Relaxed structures: BiSbFe2O6

In BiSbFe2O6, one Fe atom in 8 (6-fold site) was replaced by Mn, Sn or Pb. All runs used one cell of 40 atoms, in which the atoms and the lattice relaxed.

BiSbFe2O6 (R3), spin-polarized, relaxed in PBE (VASP):
{"group": "R3", "cell": {"a": 5.616, "c": 14.098}, "sites": [["Bi", "3a", 0, 0, 0.5016], ["Fe", "3a", 0, 0, 0.2271], ["Fe", "3a", 0, 0, 0.7183], ["O", "9b", 0.1059, 0.3498, 0.2844], ["O", "9b", 0.11, 0.7538, 0.7804], ["Sb", "3a", 0, 0, 0.0126]]}

Sn substituting for Fe (6-fold site) in BiSbFe2O6 (R3), 1 in 8, spin-polarized, relaxed in PBE (VASP):
{"group": "R3", "cell": {"a": 11.338, "c": 14.274}, "sites": [["Bi", "3a", 0, 0, 0.5053], ["Bi", "9b", 0.0037, 0.503, 0.494], ["Fe", "3a", 0, 0, 0.7734], ["Fe", "9b", 0.0016, 0.5001, 0.7712], ["Fe", "9b", 0.1668, 0.8308, 0.6144], ["O", "9b", 0.0528, 0.8799, 0.715], ["O", "9b", 0.0546, 0.1823, 0.2195], ["O", "9b", 0.056, 0.3789, 0.716], ["O", "9b", 0.0581, 0.6782, 0.2203], ["O", "9b", 0.12, 0.6757, 0.7158], ["O", "9b", 0.1225, 0.4467, 0.2204], ["O", "9b", 0.1546, 0.0457, 0.8858], ["O", "9b", 0.1555, 0.1124, 0.3874], ["Sb", "3a", 0, 0, 0.9842], ["Sb", "9b", 0.1707, 0.3428, 0.3186], ["Sn", "3a", 0, 0, 0.2863]]}

Pb substituting for Fe (6-fold site) in BiSbFe2O6 (R3), 1 in 8, spin-polarized, relaxed in PBE (VASP):
{"group": "R3", "cell": {"a": 11.435, "c": 14.689}, "sites": [["Bi", "3a", 0, 0, 0.4959], ["Bi", "9b", 0.0039, 0.5171, 0.4915], ["Fe", "3a", 0, 0, 0.7786], ["Fe", "9b", 0.0077, 0.4911, 0.7673], ["Fe", "9b", 0.1648, 0.3407, 0.6167], ["O", "9b", 0.0007, 0.7191, 0.5582], ["O", "9b", 0.0385, 0.8701, 0.7233], ["O", "9b", 0.0601, 0.3707, 0.7153], ["O", "9b", 0.0659, 0.2051, 0.207], ["O", "9b", 0.1179, 0.6703, 0.7154], ["O", "9b", 0.132, 0.4603, 0.229], ["O", "9b", 0.1521, 0.0366, 0.8901], ["O", "9b", 0.1682, 0.1014, 0.3897], ["Pb", "3a", 0, 0, 0.2746], ["Sb", "3a", 0, 0, 0.9842], ["Sb", "9b", 0.1688, 0.8215, 0.3135]]}
